Relaxed structures: Ag2HgI4

Films of Ag2HgI4 with (101) faces were cut to different thicknesses. Each has the bulk's composition, and bare surfaces. Indices refer to the conventional cell of the ordered crystal (I-42m). The in-plane lattice was held at the bulk's, and all atoms relaxed.

The (101) surface of Ag2HgI4 (I-42m), 5.7 Å film, relaxed in HSE06:
7
Lattice="6.6087 0 0 -3.3043 7.2135 0 0 0 17.3679" pbc="T T F"
I 4.934 3.516 6.412
I 1.809 6.397 7.697
Ag -0.264 1.699 7.93
Hg 3.563 4.293 8.684
Ag -0.264 6.887 9.438
I 1.809 2.19 9.671
I -1.675 5.07 10.956

The (101) surface of Ag2HgI4 (I-42m), 5.7 Å film, relaxed in PBEsol:
7
Lattice="6.3352 0 0 -3.1676 7.0449 0 0 0 17.3679" pbc="T T F"
I -1.525 3.448 6.411
I 1.686 6.231 7.635
Ag -0.299 1.624 7.994
Hg 3.443 4.193 8.684
Ag -0.299 6.762 9.374
I 1.686 2.154 9.733
I -1.525 4.938 10.957

The (101) surface of Ag2HgI4 (I-42m), 5.7 Å film, relaxed in r2SCAN:
7
Lattice="6.4924 0 0 -3.2462 7.1711 0 0 0 17.3679" pbc="T T F"
I 4.88 3.491 6.381
I 1.758 6.343 7.649
Ag -0.301 1.677 7.99
Hg 3.557 4.268 8.684
Ag -0.301 6.859 9.378
I 1.758 2.193 9.719
I -1.613 5.045 10.987

The (101) surface of Ag2HgI4 (I-42m), 11.3 Å film, relaxed in HSE06:
14
Lattice="6.6087 0 0 -3.3043 7.2135 0 0 0 23.0279" pbc="T T F"
I -1.652 3.632 6.283
Ag -0.355 1.699 7.755
I 1.647 6.444 7.751
Hg 3.43 4.35 8.47
I 1.766 2.207 9.439
Ag 0.076 7.119 10.039
I -1.608 4.953 10.769
I 5.001 0.713 12.259
Ag 3.38 5.76 12.988
I 1.766 3.459 13.589
Hg 3.43 1.316 14.558
Ag -0.355 3.968 15.273
I -1.657 6.435 15.277
I 4.956 2.034 16.745

The (101) surface of Ag2HgI4 (I-42m), 11.3 Å film, relaxed in PBEsol:
14
Lattice="6.3352 0 0 -3.1676 7.0449 0 0 0 23.0279" pbc="T T F"
I -1.534 3.51 6.385
I 1.513 6.212 7.766
Ag -0.446 1.591 7.945
Hg 3.311 4.185 8.605
I 1.617 2.109 9.606
Ag 0.13 6.968 10.05
I -1.424 4.79 10.855
I 4.911 0.743 12.173
Ag 3.298 5.611 12.978
I 1.617 3.425 13.422
Hg 3.311 1.349 14.423
Ag -0.446 3.943 15.083
I -1.655 6.367 15.262
I 4.801 2.023 16.643

The (101) surface of Ag2HgI4 (I-42m), 11.3 Å film, relaxed in r2SCAN:
14
Lattice="6.4924 0 0 -3.2462 7.1711 0 0 0 23.0279" pbc="T T F"
I 4.873 3.56 6.293
I 1.582 6.341 7.721
Ag -0.44 1.653 7.885
Hg 3.397 4.281 8.527
I 1.695 2.162 9.527
Ag 0.13 7.083 10.031
I -1.498 4.886 10.811
I 4.995 0.747 12.216
Ag 3.376 5.721 12.997
I 1.695 3.471 13.5
Hg 3.397 1.352 14.501
Ag -0.44 3.98 15.143
I -1.664 6.463 15.307
I 4.873 2.073 16.735

The (101) surface of Ag2HgI4 (I-42m), 17.0 Å film, relaxed in HSE06:
21
Lattice="6.6087 0 0 -3.3043 7.2135 0 0 0 28.6879" pbc="T T F"
I -1.68 3.733 6.155
I 1.627 6.569 7.631
Ag -0.369 1.828 7.654
Hg 3.407 4.473 8.338
I 1.751 2.329 9.341
Ag 3.357 0.02 9.929
I -1.623 5.047 10.634
I 5.022 0.772 12.138
Ag 3.334 5.74 12.861
I 1.675 3.529 13.59
Hg 3.346 1.373 14.344
I -1.63 6.431 15.098
Ag 0.03 4.219 15.827
I 5.022 1.974 16.55
I 1.682 4.913 18.054
Ag 3.357 2.726 18.759
I 1.751 0.417 19.347
Hg 0.102 5.487 20.35
Ag -0.369 0.918 21.034
I 4.931 3.39 21.057
I 1.625 6.226 22.533

The (101) surface of Ag2HgI4 (I-42m), 17.0 Å film, relaxed in PBEsol:
21
Lattice="6.3352 0 0 -3.1676 7.0449 0 0 0 28.6879" pbc="T T F"
I -1.551 3.703 6.344
I 1.493 6.438 7.738
Ag -0.455 1.818 7.944
Hg 3.275 4.394 8.546
I 1.604 2.321 9.613
Ag 3.253 0.108 10.028
I -1.444 4.942 10.798
I 4.918 0.833 12.152
Ag 3.188 5.609 12.898
I 1.538 3.466 13.541
Hg 3.207 1.341 14.344
I -1.63 6.26 15.147
Ag 0.021 4.117 15.79
I 4.918 1.849 16.535
I 1.723 4.785 17.89
Ag 3.253 2.574 18.66
I 1.604 0.36 19.075
Hg 0.108 5.333 20.142
Ag 5.88 0.864 20.744
I 4.66 3.288 20.95
I 1.616 6.023 22.344

The (101) surface of Ag2HgI4 (I-42m), 17.0 Å film, relaxed in r2SCAN:
21
Lattice="6.4924 0 0 -3.2462 7.1711 0 0 0 28.6879" pbc="T T F"
I -1.646 3.665 6.186
I 1.561 6.486 7.625
Ag -0.447 1.799 7.818
Hg 3.366 4.413 8.406
I 1.677 2.305 9.474
Ag 3.346 0.036 9.942
I -1.523 4.988 10.691
I 4.997 0.811 12.129
Ag 3.277 5.696 12.855
I 1.601 3.515 13.561
Hg 3.288 1.365 14.344
I -1.645 6.385 15.127
Ag 0.031 4.205 15.833
I 4.997 1.919 16.559
I 1.724 4.913 17.997
Ag 3.346 2.693 18.746
I 1.677 0.425 19.214
Hg 0.12 5.488 20.282
Ag 6.045 0.93 20.87
I 4.807 3.414 21.063
I 1.601 6.236 22.502

The (101) surface of Ag2HgI4 (I-42m), 22.6 Å film, relaxed in HSE06:
28
Lattice="6.6087 0 0 -3.3043 7.2135 0 0 0 34.3479" pbc="T T F"
I -1.692 3.805 6.072
I 1.616 6.639 7.536
Ag -0.381 1.898 7.569
Hg 3.394 4.545 8.254
I 1.738 2.403 9.256
Ag 3.345 0.093 9.829
I -1.633 5.123 10.546
I 5.016 0.846 12.033
Ag 3.328 5.821 12.779
I 1.661 3.605 13.476
Hg 3.334 1.454 14.23
I -1.637 6.516 15.014
Ag 0.025 4.298 15.721
I 5.019 2.045 16.429
I 1.714 4.994 17.919
Ag 3.329 2.741 18.627
I 1.667 0.523 19.334
Hg 0.029 5.585 20.118
I 4.965 3.434 20.871
Ag 0.023 1.218 21.569
I 1.711 6.193 22.315
I 1.671 1.916 23.802
Ag 0.04 6.946 24.519
I -1.567 4.636 25.092
Hg 0.09 2.494 26.094
I 4.921 0.4 26.812
Ag 2.923 5.141 26.779
I 1.612 3.235 28.276

The (101) surface of Ag2HgI4 (I-42m), 22.6 Å film, relaxed in PBEsol:
28
Lattice="6.3352 0 0 -3.1676 7.0449 0 0 0 34.3479" pbc="T T F"
I -1.571 3.757 6.337
I 1.48 6.491 7.715
Ag -0.473 1.871 7.937
Hg 3.264 4.453 8.543
I 1.585 2.386 9.604
Ag 3.25 0.177 10.001
I -1.461 5.026 10.792
I 4.907 0.932 12.121
Ag 3.192 5.728 12.901
I 1.523 3.585 13.517
Hg 3.197 1.46 14.304
I -1.637 6.389 15.153
Ag 0.012 4.234 15.774
I 4.906 1.959 16.496
I 1.738 4.916 17.852
Ag 3.18 2.641 18.574
I 1.531 0.485 19.195
Hg 0.029 5.414 20.044
I 4.69 3.29 20.831
Ag 0.025 1.146 21.447
I 1.74 5.942 22.227
I 1.707 1.848 23.555
Ag 0.082 6.697 24.347
I -1.582 4.489 24.743
Hg 0.096 2.422 25.805
Ag 2.694 5.003 26.411
I 4.647 0.384 26.633
I 1.597 3.117 28.011

The (101) surface of Ag2HgI4 (I-42m), 22.6 Å film, relaxed in r2SCAN:
28
Lattice="6.4924 0 0 -3.2462 7.1711 0 0 0 34.3479" pbc="T T F"
I -1.653 3.735 6.118
I 1.552 6.543 7.548
Ag -0.459 1.858 7.739
Hg 3.359 4.475 8.341
I 1.667 2.363 9.394
Ag 3.33 0.09 9.86
I -1.537 5.052 10.63
I 4.988 0.878 12.038
Ag 3.273 5.777 12.804
I 1.584 3.593 13.468
Hg 3.276 1.446 14.241
I -1.653 6.476 15.072
Ag 0.018 4.278 15.746
I 4.979 1.992 16.459
I 1.733 5.005 17.889
Ag 3.264 2.719 18.602
I 1.593 0.522 19.276
Hg 0.03 5.552 20.107
I 4.83 3.405 20.879
Ag 0.027 1.221 21.544
I 1.742 6.12 22.31
I 1.709 1.946 23.718
Ag 0.084 6.908 24.488
I -1.579 4.635 24.954
Hg 0.113 2.523 26.007
Ag 2.787 5.14 26.609
I 4.798 0.454 26.8
I 1.594 3.263 28.23
